Relaxed structures: Pt2NiCu9

In Pt2NiCu9, one Pt atom in 6 was replaced by Fe, Ga or Pd. All runs used one cell of 36 atoms, in which the atoms and the lattice relaxed.

Pt2NiCu9 (P-3m1), relaxed in PBEsol:
{"group": "P-3m1", "cell": {"a": 5.137, "c": 6.267}, "sites": [["Cu", "3e", 0, 0.5, 0], ["Cu", "6i", 0.1641, 0.3282, 0.3266], ["Ni", "1a", 0, 0, 0], ["Pt", "2d", "1/3", "2/3", 0.6647]]}

Pt2NiCu9 (P-3m1), relaxed in HSE06:
{"group": "P-3m1", "cell": {"a": 5.205, "c": 6.356}, "sites": [["Cu", "3e", 0, 0.5, 0], ["Cu", "6i", 0.1645, 0.3289, 0.6725], ["Ni", "1a", 0, 0, 0], ["Pt", "2d", "1/3", "2/3", 0.334]]}

Fe substituting for Pt in Pt2NiCu9 (P-3m1), 1 in 6, spin-polarized, relaxed in PBEsol:
{"group": "R3", "cell": {"a": 8.865, "c": 18.796}, "sites": [["Cu", "9b", 0, 0.5032, 0.4423], ["Cu", "9b", 0, 0.8331, 0.5563], ["Cu", "9b", 0.0002, 0.1667, 0.6667], ["Cu", "9b", 0.0003, 0.1673, 0.0001], ["Cu", "9b", 0.0044, 0.5045, 0.1087], ["Cu", "9b", 0.1637, 0.6668, 0.558], ["Cu", "9b", 0.1642, 0.6668, 0.8911], ["Cu", "9b", 0.1646, 0.0002, 0.3345], ["Cu", "9b", 0.1666, 0.8287, 0.1089], ["Fe", "3a", 0, 0, 0.4446], ["Ni", "9b", 0.0001, 0.6686, 0.3336], ["Pt", "3a", 0, 0, 0.1118], ["Pt", "3a", 0, 0, 0.7788], ["Pt", "9b", 0, 0.3325, 0.5547]]}

Fe substituting for Pt in Pt2NiCu9 (P-3m1), 1 in 6, spin-polarized, relaxed in r2SCAN:
{"group": "R3", "cell": {"a": 8.902, "c": 18.911}, "sites": [["Cu", "9b", 0.0001, 0.8302, 0.5581], ["Cu", "9b", 0.0002, 0.1673, 0.6667], ["Cu", "9b", 0.0002, 0.1648, 0.0005], ["Cu", "9b", 0.0002, 0.1669, 0.3336], ["Cu", "9b", 0.0043, 0.5046, 0.7753], ["Cu", "9b", 0.1634, 0.8301, 0.4422], ["Cu", "9b", 0.1641, 0.6669, 0.5576], ["Cu", "9b", 0.1661, 0.6669, 0.8906], ["Cu", "9b", 0.1665, 0.8287, 0.7754], ["Fe", "3a", 0, 0, 0.1113], ["Ni", "9b", 0.0025, 0.6669, 0.6672], ["Pt", "3a", 0, 0, 0.4455], ["Pt", "3a", 0, 0, 0.7782], ["Pt", "9b", 0.0002, 0.3322, 0.2212]]}

Fe substituting for Pt in Pt2NiCu9 (P-3m1), 1 in 6, spin-polarized, relaxed in HSE06:
{"group": "R3", "cell": {"a": 8.996, "c": 19.11}, "sites": [["Cu", "9b", 0.0004, 0.167, 0.6671], ["Cu", "9b", 0.0007, 0.1665, 0.3332], ["Cu", "9b", 0.0007, 0.8312, 0.891], ["Cu", "9b", 0.002, 0.5037, 0.1091], ["Cu", "9b", 0.1643, 0.8309, 0.7758], ["Cu", "9b", 0.1647, 0.6671, 0.2247], ["Cu", "9b", 0.1651, 0.6673, 0.8903], ["Cu", "9b", 0.1659, 0.8305, 0.1089], ["Cu", "9b", 0.1663, 0.4993, 0.6663], ["Fe", "3a", 0, 0, 0.4452], ["Ni", "9b", 0.0038, 0.6678, 0.0008], ["Pt", "3a", 0, 0, 0.1108], ["Pt", "3a", 0, 0, 0.7785], ["Pt", "9b", 0.0005, 0.3314, 0.5545]]}

Ga substituting for Pt in Pt2NiCu9 (P-3m1), 1 in 6, relaxed in PBEsol:
{"group": "R3", "cell": {"a": 8.873, "c": 18.835}, "sites": [["Cu", "9b", 0, 0.503, 0.109], ["Cu", "9b", 0.0001, 0.8306, 0.558], ["Cu", "9b", 0.0003, 0.1667, 0.3335], ["Cu", "9b", 0.0004, 0.1658, 0.0005], ["Cu", "9b", 0.0028, 0.5034, 0.7757], ["Cu", "9b", 0.1644, 0.6669, 0.5576], ["Cu", "9b", 0.1655, 0.6668, 0.8904], ["Cu", "9b", 0.1655, 0.8293, 0.7753], ["Cu", "9b", 0.1664, 0.4996, 0.3333], ["Ga", "3a", 0, 0, 0.1113], ["Ni", "9b", 0.0006, 0.6685, 0.0002], ["Pt", "3a", 0, 0, 0.4454], ["Pt", "3a", 0, 0, 0.7783], ["Pt", "9b", 0.0008, 0.3339, 0.8881]]}

Ga substituting for Pt in Pt2NiCu9 (P-3m1), 1 in 6, relaxed in r2SCAN:
{"group": "R3", "cell": {"a": 8.91, "c": 18.911}, "sites": [["Cu", "9b", 0, 0.5031, 0.4422], ["Cu", "9b", 0.0001, 0.8305, 0.8914], ["Cu", "9b", 0.0003, 0.1667, 0.6669], ["Cu", "9b", 0.0004, 0.1657, 0.3339], ["Cu", "9b", 0.0029, 0.5036, 0.109], ["Cu", "9b", 0.1643, 0.6669, 0.891], ["Cu", "9b", 0.1655, 0.6668, 0.2237], ["Cu", "9b", 0.1655, 0.8291, 0.1086], ["Cu", "9b", 0.1664, 0.4996, 0.6667], ["Ga", "3a", 0, 0, 0.4445], ["Ni", "9b", 0.0007, 0.6687, 0.3335], ["Pt", "3a", 0, 0, 0.1115], ["Pt", "3a", 0, 0, 0.7787], ["Pt", "9b", 0.0008, 0.3339, 0.2216]]}

Ga substituting for Pt in Pt2NiCu9 (P-3m1), 1 in 6, relaxed in HSE06:
{"group": "R3", "cell": {"a": 8.993, "c": 19.076}, "sites": [["Cu", "9b", 0.0004, 0.8312, 0.891], ["Cu", "9b", 0.0004, 0.1667, 0.6669], ["Cu", "9b", 0.0006, 0.1664, 0.3336], ["Cu", "9b", 0.0021, 0.503, 0.1094], ["Cu", "9b", 0.1641, 0.8308, 0.7759], ["Cu", "9b", 0.1649, 0.667, 0.8906], ["Cu", "9b", 0.1654, 0.6669, 0.2237], ["Cu", "9b", 0.1655, 0.83, 0.1089], ["Cu", "9b", 0.1667, 0.4996, 0.6666], ["Ga", "3a", 0, 0, 0.4443], ["Ni", "9b", 0.0006, 0.6688, 0.3335], ["Pt", "3a", 0, 0, 0.1112], ["Pt", "3a", 0, 0, 0.7784], ["Pt", "9b", 0.001, 0.3341, 0.2218]]}

Pd substituting for Pt in Pt2NiCu9 (P-3m1), 1 in 6, relaxed in PBEsol:
{"group": "R3", "cell": {"a": 8.894, "c": 18.787}, "sites": [["Cu", "9b", 0, 0.1664, 0.3335], ["Cu", "9b", 0.0002, 0.8307, 0.8911], ["Cu", "9b", 0.0004, 0.5028, 0.1088], ["Cu", "9b", 0.1639, 0.6667, 0.2246], ["Cu", "9b", 0.164, 0.8307, 0.7755], ["Cu", "9b", 0.1642, 0.8305, 0.1087], ["Cu", "9b", 0.1643, 0.6668, 0.8911], ["Cu", "9b", 0.1664, 0.4997, 0.6665], ["Cu", "9b", 0.1666, 0.4998, 0.3333], ["Ni", "9b", 0.001, 0.6669, 0.0003], ["Pd", "3a", 0, 0, 0.4456], ["Pt", "3a", 0, 0, 0.1116], ["Pt", "3a", 0, 0, 0.7785], ["Pt", "9b", 0.0007, 0.334, 0.2212]]}

Pd substituting for Pt in Pt2NiCu9 (P-3m1), 1 in 6, relaxed in r2SCAN:
{"group": "R3", "cell": {"a": 8.933, "c": 18.863}, "sites": [["Cu", "9b", 0.0001, 0.1664, 0.3335], ["Cu", "9b", 0.0003, 0.8306, 0.8912], ["Cu", "9b", 0.0003, 0.5029, 0.1087], ["Cu", "9b", 0.1636, 0.6667, 0.2247], ["Cu", "9b", 0.1639, 0.8306, 0.7754], ["Cu", "9b", 0.164, 0.8304, 0.1086], ["Cu", "9b", 0.1642, 0.6668, 0.8912], ["Cu", "9b", 0.1664, 0.4997, 0.6665], ["Cu", "9b", 0.1666, 0.4998, 0.3333], ["Ni", "9b", 0.0012, 0.6669, 0.0003], ["Pd", "3a", 0, 0, 0.4456], ["Pt", "3a", 0, 0, 0.1115], ["Pt", "3a", 0, 0, 0.7784], ["Pt", "9b", 0, 0.3325, 0.5546]]}

Pd substituting for Pt in Pt2NiCu9 (P-3m1), 1 in 6, relaxed in HSE06:
{"group": "R3", "cell": {"a": 9.014, "c": 19.056}, "sites": [["Cu", "9b", 0.0002, 0.5024, 0.7756], ["Cu", "9b", 0.0002, 0.831, 0.8908], ["Cu", "9b", 0.0002, 0.1666, 0.3334], ["Cu", "9b", 0.164, 0.6668, 0.2245], ["Cu", "9b", 0.1644, 0.831, 0.4425], ["Cu", "9b", 0.1645, 0.8311, 0.7758], ["Cu", "9b", 0.1647, 0.6668, 0.8908], ["Cu", "9b", 0.1664, 0.4997, 0.6665], ["Cu", "9b", 0.1667, 0.4998, 0.3334], ["Ni", "9b", 0.001, 0.667, 0.0003], ["Pd", "3a", 0, 0, 0.4453], ["Pt", "3a", 0, 0, 0.1111], ["Pt", "3a", 0, 0, 0.7781], ["Pt", "9b", 0.0001, 0.3326, 0.555]]}
